Computed properties of YNbAs2Cl2 (P-6m2)

This crystal was modelled from BiTaAs2Cl2 (P-6m2; itself made from MoSe2 by substitution) by replacing Ta by Nb, then replacing Bi by Y.

Method
Structure relaxed by PBE+D3(BJ) in the program VASP.

Computing times, on virtual CPUs of a shared server
Method | k-points | One run
PBE+D3(BJ) (VASP) | 14×14×3 | 6.7 min on 1 CPU
LAK (VASP) | 14×14×3 | 9.5 min on 1 CPU
One run is the wall time to compute the 6-atom cell from scratch, at fixed geometry with those k-points, plus any analysis of its bands, orbitals and charges, which differs between methods.

A machine-learned potential finds that this structure, once disturbed, distorts and gains at least 176 meV per atom. The density of states is a broadened average over interpolated bands, and can be 20% or more from the value at the Fermi level itself.

Structure
The crystal is hexagonal (P-6m2). Its primitive cell in extended XYZ format, in Å:
6
Lattice="3.2007 0 0 -1.6004 2.7719 0 0 0 14.271" pbc="T T T"
Cl 1.6 0.924 1.744
Cl 1.6 0.924 12.527
As 0 1.848 9.441
As 0 1.848 4.83
Nb 0 1.848 0
Y 1.6 0.924 7.136

Properties
Property | PBE+D3(BJ)
Formation energy (eV/atom) | −0.567
Volume per atom (Å³) | 21.10
Density of states at E_F (states/eV per atom) | 0.74

It has no band gap in PBE+D3(BJ), and the states at the Fermi level are mainly Nb d and Y d. Local-orbital optB88-vdW in the program CP2K disagrees on the volume per atom, giving 22.60 Å³.